Crystal record: ZrCuAl2 (P4/nmm)

ZrCuAl2 was built from ZrCuSn2 (P4/nmm; itself made from ZrCuSi2 by substitution) by replacing Sn by Al.

How was it computed?
The geometry is from PBEsol (VASP, 500 eV cutoff) under symmetry constraints. Values from the machine-learned potential PET-OMat-S and PBE (GPAW) follow a separate relaxation.

Computing times, on virtual CPUs of a shared server
Method | k-points | One run
PBEsol (VASP) | 9×9×4 | not given
PBE (GPAW) | 9×9×4 | 3.1 min on 2 CPUs
r2SCAN (GPAW) | 9×9×4 | 4.7 min on 4 CPUs
PET-OMat-S | n/a | under 1 s on 1 CPU
One run is the wall time to compute the 8-atom cell from scratch, at fixed geometry with those k-points, plus any analysis of its bands, orbitals and charges, which differs between methods.

The density of states is a broadened average over interpolated bands, and can be 20% or more from the value at the Fermi level itself.

Where are the atoms?
The crystal is tetragonal (P4/nmm). Its primitive cell in JSON:
{"lattice_angstrom": [[4.0059, 0.0, 0.0], [0.0, 4.0059, 0.0], [0.0, 0.0, 8.1401]], "species": ["Cu", "Cu", "Zr", "Zr", "Al", "Al", "Al", "Al"], "fractional": [[0.0, 0.0, 0.0], [0.5, 0.5, 0.0], [0.5, 0.0, 0.2264], [0.0, 0.5, 0.7736], [0.0, 0.5, 0.2101], [0.5, 0.0, 0.7899], [0.5, 0.5, 0.5], [0.0, 0.0, 0.5]]}

What does the calculation predict?
Property | PBEsol | PET-OMat-S | PBE
Formation energy (eV/atom) | −0.339 | −0.314 | −0.335
Volume per atom (Å³) | 16.33 | 16.75 | 16.82
Bulk modulus (GPa) | 109 | 97 | n/a
Density of states at E_F (states/eV per atom) | 0.42 | n/a | 0.43
Shear modulus (GPa) | 63 | 51 | n/a
Debye temperature from elasticity (K) | 451 | 409 | n/a
Highest phonon at Γ (cm⁻¹) | 333 | 320 | n/a

It has no band gap in PBEsol.

What is known of its stability?
At 0 K, PBEsol finds no imaginary vibration at the zone centre.